Relaxed structures: Ga3AlP2As2

In Ga3AlP2As2, every P atom was replaced by N or Sb. Each began in the structure of Ga3AlP2As2, and the atoms and the lattice relaxed within its symmetry.

Ga3AlP2As2 (Fmm2), relaxed in WC (GPAW):
{"group": "Fmm2", "cell": {"a": 7.892, "b": 7.894, "c": 11.17}, "sites": [["Al", "4a", 0, 0, 0.9948], ["As", "8c", 0, 0.2487, 0.1247], ["Ga", "4a", 0, 0, 0.4966], ["Ga", "8b", 0.25, 0.25, 0.2541], ["P", "8d", 0.2498, 0, 0.8755]]}

Ga3AlP2As2 (Fmm2), relaxed in r2SCAN+D3(BJ) (our DFT code):
{"group": "Fmm2", "cell": {"a": 7.829, "b": 7.831, "c": 11.081}, "sites": [["Al", "4a", 0, 0, 0.0047], ["As", "8d", 0.2496, 0, 0.875], ["Ga", "4a", 0, 0, 0.5038], ["Ga", "8b", 0.25, 0.25, 0.2458], ["P", "8c", 0, 0.2494, 0.6249]]}

Ga3AlP2As2 (Fmm2), relaxed in TM (VASP):
{"group": "Fmm2", "cell": {"a": 7.835, "b": 7.847, "c": 11.08}, "sites": [["Al", "4a", 0, 0, 0.0054], ["As", "8d", 0.2491, 0, 0.875], ["Ga", "4a", 0, 0, 0.5032], ["Ga", "8b", 0.25, 0.25, 0.246], ["P", "8c", 0, 0.2494, 0.6247]]}

Ga3AlP2As2 (Fmm2), relaxed in LDA (CP2K):
{"group": "Fmm2", "cell": {"a": 7.796, "b": 7.799, "c": 11.041}, "sites": [["Al", "4a", 0, 0, 0.0048], ["As", "8d", 0.2495, 0, 0.8751], ["Ga", "4a", 0, 0, 0.504], ["Ga", "8b", 0.25, 0.25, 0.2456], ["P", "8c", 0, 0.2495, 0.6249]]}

Ga3AlN2As2 (Fmm2), relaxed in r2SCAN (our DFT code):
{"group": "Fmm2", "cell": {"a": 7.14, "b": 7.205, "c": 10.101}, "sites": [["Al", "4a", 0, 0, 0.9653], ["As", "8c", 0, 0.2429, 0.1239], ["Ga", "4a", 0, 0, 0.4782], ["Ga", "8b", 0.25, 0.25, 0.2763], ["N", "8d", 0.2447, 0, 0.878]]}

Ga3AlN2As2 (Fmm2), relaxed in r2SCAN+D3(BJ) (our DFT code):
{"group": "Fmm2", "cell": {"a": 7.114, "b": 7.176, "c": 10.053}, "sites": [["Al", "4a", 0, 0, 0.9651], ["As", "8c", 0, 0.2429, 0.1239], ["Ga", "4a", 0, 0, 0.478], ["Ga", "8b", 0.25, 0.25, 0.2765], ["N", "8d", 0.2449, 0, 0.878]]}

Ga3AlN2As2 (Fmm2), relaxed in TM (VASP):
{"group": "Fmm2", "cell": {"a": 7.098, "b": 7.206, "c": 10.104}, "sites": [["Al", "4a", 0, 0, 0.9638], ["As", "8c", 0, 0.242, 0.1232], ["Ga", "4a", 0, 0, 0.4784], ["Ga", "8b", 0.25, 0.25, 0.2778], ["N", "8d", 0.2447, 0, 0.8779]]}

Ga3AlN2As2 (Fmm2), relaxed in HSE06 (our DFT code):
{"group": "Fmm2", "cell": {"a": 7.156, "b": 7.208, "c": 10.088}, "sites": [["Al", "4a", 0, 0, 0.9649], ["As", "8c", 0, 0.2427, 0.124], ["Ga", "4a", 0, 0, 0.4781], ["Ga", "8b", 0.25, 0.25, 0.2766], ["N", "8d", 0.2448, 0, 0.878]]}

Ga3AlN2As2 (Fmm2), relaxed in LDA (CP2K):
{"group": "Fmm2", "cell": {"a": 7.074, "b": 7.137, "c": 10.072}, "sites": [["Al", "4a", 0, 0, 0.9642], ["As", "8c", 0, 0.2414, 0.1238], ["Ga", "4a", 0, 0, 0.4787], ["Ga", "8b", 0.25, 0.25, 0.2768], ["N", "8d", 0.2451, 0, 0.878]]}

Ga3AlSb2As2 (Fmm2), relaxed in r2SCAN (our DFT code):
{"group": "Fmm2", "cell": {"a": 8.356, "b": 8.356, "c": 11.833}, "sites": [["Al", "4a", 0, 0, 0.9893], ["As", "8d", 0.2488, 0, 0.3752], ["Ga", "4a", 0, 0, 0.4926], ["Ga", "8b", 0.25, 0.25, 0.2586], ["Sb", "8c", 0, 0.2495, 0.1253]]}

Ga3AlSb2As2 (Fmm2), relaxed in PBEsol (our DFT code):
{"group": "Fmm2", "cell": {"a": 8.334, "b": 8.337, "c": 11.804}, "sites": [["Al", "4a", 0, 0, 0.0109], ["As", "8c", 0, 0.2484, 0.6249], ["Ga", "4a", 0, 0, 0.5074], ["Ga", "8b", 0.25, 0.25, 0.2413], ["Sb", "8d", 0.2495, 0, 0.8747]]}

Ga3AlSb2As2 (Fmm2), relaxed in WC (GPAW):
{"group": "Fmm2", "cell": {"a": 8.351, "b": 8.353, "c": 11.821}, "sites": [["Al", "4a", 0, 0, 0.9893], ["As", "8d", 0.2489, 0, 0.3753], ["Ga", "4a", 0, 0, 0.4933], ["Ga", "8b", 0.25, 0.25, 0.2582], ["Sb", "8c", 0, 0.2491, 0.1252]]}

Ga3AlSb2As2 (Fmm2), relaxed in TM (VASP):
{"group": "Fmm2", "cell": {"a": 8.312, "b": 8.322, "c": 11.781}, "sites": [["Al", "4a", 0, 0, 0.989], ["As", "8d", 0.2489, 0, 0.375], ["Ga", "4a", 0, 0, 0.4918], ["Ga", "8b", 0.25, 0.25, 0.2594], ["Sb", "8c", 0, 0.2498, 0.1252]]}

Ga3AlSb2As2 (Fmm2), relaxed in HSE06 (our DFT code):
{"group": "Fmm2", "cell": {"a": 8.365, "b": 8.366, "c": 11.848}, "sites": [["Al", "4a", 0, 0, 0.9896], ["As", "8d", 0.2492, 0, 0.3752], ["Ga", "4a", 0, 0, 0.4926], ["Ga", "8b", 0.25, 0.25, 0.2585], ["Sb", "8c", 0, 0.2493, 0.1252]]}

Ga3AlSb2As2 (Fmm2), relaxed in r2SCANh (VASP):
{"group": "Fmm2", "cell": {"a": 8.334, "b": 8.335, "c": 11.804}, "sites": [["Al", "4a", 0, 0, 0.9893], ["As", "8d", 0.2489, 0, 0.3752], ["Ga", "4a", 0, 0, 0.4924], ["Ga", "8b", 0.25, 0.25, 0.2587], ["Sb", "8c", 0, 0.2496, 0.1253]]}

Ga3AlSb2As2 (Fmm2), relaxed in LDA (CP2K):
{"group": "Fmm2", "cell": {"a": 8.272, "b": 8.273, "c": 11.705}, "sites": [["Al", "4a", 0, 0, 0.0103], ["As", "8c", 0, 0.2488, 0.6248], ["Ga", "4a", 0, 0, 0.5071], ["Ga", "8b", 0.25, 0.25, 0.2417], ["Sb", "8d", 0.2494, 0, 0.8748]]}
